Crystal record: Cr3Ni9Ga4 (Pm-3m)

The starting structure is that of Mn3Ni9Ga4 (Pm-3m), with Mn replaced by Cr.

Method
VASP relaxed the atoms and the lattice in PBE, with PBE PAW potentials (Cr_pv, Ni_pv, Ga_d), a 520 eV cutoff, Gaussian smearing of 0.1 eV and 5×5×5 k-points along the computed cell's own vectors. The spins are collinear and spin–orbit coupling is left out, so no moment has an orbital part. An atom's moment is the part within a sphere round it, so the atoms' moments needn't add up to the cell's. In a test, such moments on V to Ni lay typically 0.2 to 0.4 μB from measured ordered moments. In a test, a search of spin orders like the one below ended with antiparallel spins for three in four known antiferromagnets, and with parallel ones for seven in eight ferromagnets.

Computing times, on virtual CPUs of a shared Intel Xeon server
Method | k-points | Work | Runs | Total CPU time
PBE (VASP) | 5×5×5 | 1 cell of 16 atoms, relaxed | 4 | 55 min
A total includes any relaxation, mostly from another method's geometry, and further runs for band edges, spin states, other properties or references, whose cells and meshes can differ.

A machine-learned potential finds that the relaxed structure, once disturbed, distorts and gains about 22 meV per atom or more. The PBE formation energy is against the pure elements, each relaxed by the same method, and has no fitted corrections. In a test on known compounds, such values lay typically 0.05 eV per atom from measured enthalpies, and over 0.18 in one case of ten. It doesn't show whether the crystal is stable against other compounds.

Structure
The crystal is cubic (Pm-3m). Its 16-atom cell in extended XYZ format, in Å:
16
Lattice="5.7741 0 0 0 5.7741 0 0 0 5.7741" pbc="T T T"
Cr 2.887 0 0
Cr 0 0 2.887
Cr 0 2.887 0
Ni 1.461 1.461 1.461
Ni 1.461 4.313 4.313
Ni 4.313 1.461 4.313
Ni 4.313 4.313 1.461
Ni 1.461 1.461 4.313
Ni 1.461 4.313 1.461
Ni 4.313 1.461 1.461
Ni 4.313 4.313 4.313
Ni 2.887 2.887 2.887
Ga 0 0 0
Ga 0 2.887 2.887
Ga 2.887 0 2.887
Ga 2.887 2.887 0

Spin moments in μB, in the same order of atoms:
PBE: 2.75 2.75 2.75 0.33 0.33 0.33 0.33 0.33 0.33 0.33 0.33 0.23 −0.06 −0.02 −0.02 −0.02

Results
Net spin moment of the 16-atom cell: PBE gives 11.30 μB
Formation energy: PBE gives −0.165 eV/atom
Volume: PBE gives 12.03 Å³ per atom

In PBE the state given has parallel spins, and no gap or one of under 0.1 eV. Its spins started with sizes of 3 μB on Cr and 1.5 μB on Ni. The crystal was first relaxed from a start with parallel spins, and one other pattern of signs was then tried at that geometry. The first state is the one given. The other had antiparallel spins that don't cancel, with a net moment of 3.74 μB for this cell, and lay 4 meV per atom of Cr above it. So small a difference leaves the true order open. The relaxation kept the symmetry of the atoms and their starting spins. Any distortions of under 0.02 Å were then averaged out.